Relaxed structures: Co3Ni2Cu

In Co3Ni2Cu, every Cu atom was replaced by Ru, Pd or Ag. Each began in the structure of Co3Ni2Cu, and the atoms and the lattice relaxed within its symmetry.

Co3Ni2Cu (P-3m1), spin-polarized, relaxed in rev-vdW-DF2 (VASP):
{"group": "P-3m1", "cell": {"a": 2.475, "c": 12.175}, "sites": [["Co", "1b", 0, 0, 0.5], ["Co", "2d", "1/3", "2/3", 0.6642], ["Cu", "1a", 0, 0, 0], ["Ni", "2d", "1/3", "2/3", 0.1711]]}

Co3Ni2Ru (P-3m1), spin-polarized, relaxed in rev-vdW-DF2 (VASP):
{"group": "P-3m1", "cell": {"a": 2.53, "c": 12.199}, "sites": [["Co", "1b", 0, 0, 0.5], ["Co", "2d", "1/3", "2/3", 0.6614], ["Ni", "2d", "1/3", "2/3", 0.1739], ["Ru", "1a", 0, 0, 0]]}

Co3Ni2Pd (P-3m1), spin-polarized, relaxed in rev-vdW-DF2 (VASP):
{"group": "P-3m1", "cell": {"a": 2.545, "c": 12.284}, "sites": [["Co", "1b", 0, 0, 0.5], ["Co", "2d", "1/3", "2/3", 0.6608], ["Ni", "2d", "1/3", "2/3", 0.18], ["Pd", "1a", 0, 0, 0]]}

Co3Ni2Ag (P-3m1), spin-polarized, relaxed in rev-vdW-DF2 (VASP):
{"group": "P-3m1", "cell": {"a": 2.561, "c": 12.448}, "sites": [["Ag", "1a", 0, 0, 0], ["Co", "1b", 0, 0, 0.5], ["Co", "2d", "1/3", "2/3", 0.6576], ["Ni", "2d", "1/3", "2/3", 0.1854]]}

Co3Ni2Ag (P-3m1), held on the lattice of Co3Ni2Cu, spin-polarized, relaxed in PBE (Quantum ESPRESSO):
{"group": "P-3m1", "cell": {"a": 2.494, "c": 12.283}, "sites": [["Ag", "1a", 0, 0, 0], ["Co", "1b", 0, 0, 0.5], ["Co", "2d", "1/3", "2/3", 0.6586], ["Ni", "2d", "1/3", "2/3", 0.1837]]}

Co3Ni2Ag (P-3m1), held on the lattice of Co3Ni2Cu, spin-polarized, relaxed in rev-vdW-DF2 (VASP):
{"group": "P-3m1", "cell": {"a": 2.475, "c": 12.176}, "sites": [["Ag", "1a", 0, 0, 0], ["Co", "1b", 0, 0, 0.5], ["Co", "2d", "1/3", "2/3", 0.6585], ["Ni", "2d", "1/3", "2/3", 0.1836]]}
